Computed properties of NbTiAl10 (P312)

This crystal was built from NbMoAl10 (P312; itself made from MoAl5 by substitution) by replacing Mo by Ti.

How was it computed?
Structure relaxed by PBEsol in the program GPAW. Relaxed separately: the machine-learned potential PET-OMat-S.

Computing times, on virtual CPUs of a shared server
Method | k-points | One run
PBEsol (GPAW) | 7×7×4 | 2.6 min on 2 CPUs
r2SCAN (VASP) | 7×7×4 | not given
PET-OMat-S | n/a | under 1 s on 1 CPU
One run is the wall time to compute the 12-atom cell from scratch, at fixed geometry with those k-points, plus any analysis of its bands, orbitals and charges, which differs between methods.

The density of states is a broadened average over interpolated bands, and can be 20% or more from the value at the Fermi level itself. The orbitals' densities at the program's own Fermi level add up to more than the PBEsol density of states. Two such values in three are over 10% too low, and some by half.

What does the calculation predict?
Property | PBEsol | PET-OMat-S
Formation energy (eV/atom) | −0.195 | −0.205
Volume per atom (Å³) | 16.03 | 16.27
Bulk modulus (GPa) | n/a | 97
Density of states within 0.4 eV of E_F (states/eV per atom) | 0.63 | n/a

It has no band gap in PBEsol, and the states at the Fermi level are mainly Ti d and Nb d.

What is known of its stability?
At 0 K, PET-OMat-S finds no imaginary vibration in a supercell of 48 atoms.

Where are the atoms?
{"space_group": "P312 (No. 149)", "abc_angstrom": [4.963, 4.963, 9.021], "angles": [90, 90, 120], "sites": [["Al", "6l", 0.3371, 0.0001, 0.2499], ["Al", "1b", 0, 0, 0.5], ["Al", "1e", 0.6667, 0.3333, 0], ["Al", "1a", 0, 0, 0], ["Al", "1d", 0.3333, 0.6667, 0.5], ["Nb", "1c", 0.3333, 0.6667, 0], ["Ti", "1f", 0.6667, 0.3333, 0.5]]}